Trigonal RhPt4 from first principles

The starting structure is a calculated one from the Alexandria database (agm005543927).

How was it computed?
Our DFT code relaxed the cell in r2SCAN, with our DFT code's soft PAW datasets, plane waves to 500 eV, Gaussian smearing of 0.1 eV. That geometry also served for the hybrid HSE06 (our DFT code). A copy was also relaxed with PBEsol (our DFT code).

Computing times, on virtual CPUs of a shared AMD EPYC server
Method | k-points | One run
r2SCAN (our DFT code) | 15×15×15 | 1.9 min on 2 CPUs
r2SCAN (VASP) | 15×15×15 | not given
PBEsol (our DFT code) | 15×15×15 | 1.7 min on 1 CPU
r2SCAN+rVV10+SOC (our DFT code) | 15×15×15 | 1.8 min on 4 CPUs
HSE06 (our DFT code) | 14×14×14 | 62 s on 16 CPUs
One run is the wall time to compute the 5-atom cell from scratch, at fixed geometry with those k-points, plus any analysis of its bands, orbitals and charges, which differs between methods.

HSE06 tends to make a metal's bands too wide and its moments too large, so a GGA is often nearer to measurement. The density of states is a broadened average over interpolated bands, and can be 20% or more from the value at the Fermi level itself.

Where are the atoms?
The crystal is trigonal (R-3m). Its primitive cell in JSON:
{"lattice_angstrom": [[1.3834, -2.3961, 0.0], [2.7668, 0.0, 0.0], [0.0, -1.5974, 11.3076]], "species": ["Rh", "Pt", "Pt", "Pt", "Pt"], "fractional": [[0.0, 0.0, 0.0], [0.5985, 0.2007, 0.6022], [0.4015, 0.7993, 0.3978], [0.2041, 0.3979, 0.1938], [0.7959, 0.6021, 0.8062]]}

What does the calculation predict?
Property | Method and value
Formation energy (eV/atom) | r2SCAN gives −0.002, PBEsol gives −0.001
Volume per atom (Å³) | r2SCAN gives 14.99, PBEsol gives 14.74
Bulk modulus (GPa) | PBEsol gives 290
Density of states at E_F (states/eV per atom) | r2SCAN gives 1.74, HSE06 gives 1.31, PBEsol gives 1.77
Shear modulus (GPa) | PBEsol gives 85
Debye temperature from elasticity (K) | PBEsol gives 282

It has no band gap in r2SCAN, and the states at the Fermi level are mainly Pt d and Rh d. It has none in HSE06 either.

What is known of its stability?
At 0 K, PBEsol finds no imaginary vibration at the zone centre.